Mn8In (I4/mmm)

Mn8In was built from Ti8In (I4/mmm) by replacing Ti by Mn.

Method
PBEsol: plane-wave DFT (VASP), gave the structure
MACE-MPA-0: machine-learned potential, relaxed for itself
r2SCAN: meta-GGA DFT (GPAW), at the PBEsol geometry

Computing times, on virtual CPUs of a shared Intel Xeon server
Method | k-points | One run
PBEsol (VASP) | 8×8×8 | not given
r2SCAN (GPAW) | 8×8×8 | 3.1 min on 8 CPUs
MACE-MPA-0 | n/a | under 1 s on 1 CPU
One run is the wall time to compute the 9-atom cell from scratch, at fixed geometry with those k-points, plus any analysis of its bands, orbitals and charges, which differs between methods.

The properties listed below are for a state with no moment on Mn. The formation energy's elemental references include antiferromagnetic fcc Mn. The density of states is a broadened average over interpolated bands, and can be 20% or more from the value at the Fermi level itself.

Structure
The crystal is tetragonal (I4/mmm). Its primitive cell in POSCAR format:
Mn8In
1.0
-3.8036 3.8036 1.7781
3.8036 -3.8036 1.7781
3.8036 3.8036 -1.7781
Mn In
8 1
Direct
0.3142 0.3142 0.6283
0.6858 0.6858 0.3717
0.3142 0.6858 0
0.6858 0.3142 0
0 0.3493 0.3493
0 0.6507 0.6507
0.3493 0 0.3493
0.6507 0 0.6507
0 0 0

Stability
At 0 K, MACE-MPA-0 finds no imaginary vibration in a supercell of 72 atoms. In PBEsol it is unstable against its elements.

Properties
Property | PBEsol | MACE-MPA-0 | r2SCAN
Formation energy (eV/atom) | 0.116 | 0.098 | n/a
Volume per atom (Å³) | 11.43 | 12.33 | n/a
Bulk modulus (GPa) | n/a | 144 | n/a
Density of states within 0.4 eV of E_F (states/eV per atom) | 1.28 | n/a | 1.05

It has no band gap in PBEsol, and the states at the Fermi level are mainly Mn d.